Relaxed structures: KI

One point defect at a time was put into KI: K vacancy; I interstitial; O interstitial. The perfect cell has 32 atoms. Its lattice was held, and the atoms relaxed.

A neutral K vacancy in KI (Fm-3m), 32-atom cell, spin-polarized, relaxed in PBEsol (Quantum ESPRESSO):
{"group": "Im-3m", "cell": {"a": 13.969}, "sites": [["I", "8c", 0.25, 0.25, 0.25], ["I", "12d", 0, 0.25, 0.5], ["I", "12e", 0, 0, 0.2547], ["K", "6b", 0, 0, 0.5], ["K", "24h", 0, 0.2478, 0.2478]]}

A neutral I interstitial in KI (Fm-3m), 32-atom cell, spin-polarized, relaxed in PBEsol (Quantum ESPRESSO):
{"group": "I-43m", "cell": {"a": 13.969}, "sites": [["I", "2a", 0, 0, 0], ["I", "8c", 0.1464, 0.1464, 0.1464], ["I", "24g", 0.1225, 0.1225, 0.6249], ["K", "8c", 0.134, 0.134, 0.866], ["K", "24g", 0.1168, 0.3733, 0.6267]]}

A neutral O interstitial in KI (Fm-3m), 32-atom cell, relaxed in PBEsol (Quantum ESPRESSO):
{"group": "R3m", "cell": {"a": 19.754, "c": 12.097}, "sites": [["I", "3a", 0, 0, 0.3024], ["I", "9b", 0.0849, 0.1699, 0.9022], ["I", "9b", 0.1654, 0.0827, 0.5735], ["I", "9b", 0.1725, 0.3451, 0.5855], ["I", "18c", 0.0025, 0.2489, 0.2413], ["K", "3a", 0, 0, 0.7435], ["K", "9b", 0.092, 0.184, 0.424], ["K", "9b", 0.1485, 0.0742, 0.0812], ["K", "9b", 0.1673, 0.3346, 0.0707], ["K", "18c", 0.0009, 0.252, 0.7424], ["O", "3a", 0, 0, 0.1414]]}
